Magnetic moments of NaCoSiO4 (Pnma)

The starting structure is that of LiInSiO4 (Pnma), with In replaced by Co, and Li replaced by Na.

Method
VASP relaxed the atoms and the lattice in PBE+U, with PBE PAW potentials (O, Na_pv, Si, Co), a 520 eV cutoff, Gaussian smearing of 0.05 eV, U = 3.32 eV on Co d and 2×4×5 k-points along the computed cell's own vectors. r2SCAN was run once at that geometry, with no U, from the same starting spins. The spins are collinear and spin–orbit coupling is left out, so no moment has an orbital part. An atom's moment is the part within a sphere round it, so the atoms' moments needn't add up to the cell's. In a test, such moments on V to Ni lay typically 0.2 to 0.4 μB from measured ordered moments. In a test, a search of spin orders like the one below ended with antiparallel spins for three in four known antiferromagnets, and with parallel ones for seven in eight ferromagnets.

Computing times, on virtual CPUs of a shared Intel Xeon server
Method | k-points | Work | Runs | Total CPU time
PBE+U (VASP) | 2×4×5 | 1 cell of 28 atoms, relaxed | 18 | 20 h
r2SCAN (VASP) | 2×4×5 | 1 cell of 28 atoms, fixed geometry | 1 | 54 min
A total includes any relaxation, mostly from another method's geometry, and further runs for band edges, spin states, other properties or references, whose cells and meshes can differ.

The PBE+U formation energy is against the pure elements, each relaxed by the same method but with no U on Co. It includes the fitted corrections of Wang et al. (2021) that the Materials Project uses: −0.687 eV for each O and −1.638 eV for each Co. In a test on known compounds, such values lay typically 0.05 eV per atom from measured enthalpies, and over 0.18 in one case of ten. It doesn't show whether the crystal is stable against other compounds.

Structure
The crystal is orthorhombic (Pnma). Its 28-atom cell in fractional coordinates:
a, b, c = 10.04, 6.299, 4.989 Å; α, β, γ = 90°, 90°, 90°
O 0.3192 0.5493 0.7936
O 0.6808 0.4507 0.2064
O 0.8192 0.5493 0.7064
O 0.3192 0.9507 0.7936
O 0.1808 0.0493 0.2936
O 0.122 0.25 0.7804
O 0.1808 0.4507 0.2936
O 0.6808 0.0493 0.2064
O 0.878 0.75 0.2196
O 0.622 0.25 0.7196
O 0.0506 0.75 0.6322
O 0.378 0.75 0.2804
O 0.5506 0.75 0.8678
O 0.4494 0.25 0.1322
O 0.9494 0.25 0.3678
O 0.8192 0.9507 0.7064
Na 0 0 0
Na 0.5 0 0.5
Na 0 0.5 0
Na 0.5 0.5 0.5
Si 0.89 0.75 0.5449
Si 0.39 0.75 0.9551
Si 0.11 0.25 0.4551
Si 0.61 0.25 0.0449
Co 0.725 0.75 0.9859
Co 0.225 0.75 0.5141
Co 0.275 0.25 0.0141
Co 0.775 0.25 0.4859

Spin moments in μB, in the same order of atoms:
PBE+U: −0.03 −0.03 0.03 −0.03 0.03 0.12 0.03 −0.03 0.12 −0.12 −0.17 −0.12 0.17 0.17 −0.17 0.03 0.00 0.00 0.00 0.00 0.00 0.00 0.00 0.00 3.08 −3.08 3.08 −3.08
r2SCAN: −0.03 −0.03 0.03 −0.03 0.03 0.14 0.03 −0.03 0.14 −0.14 −0.20 −0.14 0.20 0.20 −0.20 0.03 0.00 0.00 0.00 0.00 0.00 0.00 0.00 0.00 3.03 −3.03 3.03 −3.03

Results
Property | Method and value
Net spin moment of the 28-atom cell | PBE+U gives 0.00 μB, r2SCAN gives 0.00 μB
Formation energy | PBE+U gives −2.242 eV/atom
Volume | PBE+U gives 11.27 Å³ per atom

In PBE+U the state given has antiparallel spins that cancel, and a gap at the computed k-points. Its spins started with sizes of 4 μB on Co. The crystal was first relaxed from a start with parallel spins, and two other patterns of signs were then tried at that geometry. The lower lay 62 meV per atom of Co below the first state, so it was relaxed in its turn and is the one given. The first had parallel spins, with a net moment of 16.00 μB for this cell. An order that wasn't tried may lie lower. The same was done from low starting moments on Co, which ended 37 meV per atom higher, with up to 1.9 μB on Co. The relaxation kept the symmetry of the atoms and their starting spins. Any distortions of under 0.02 Å were then averaged out.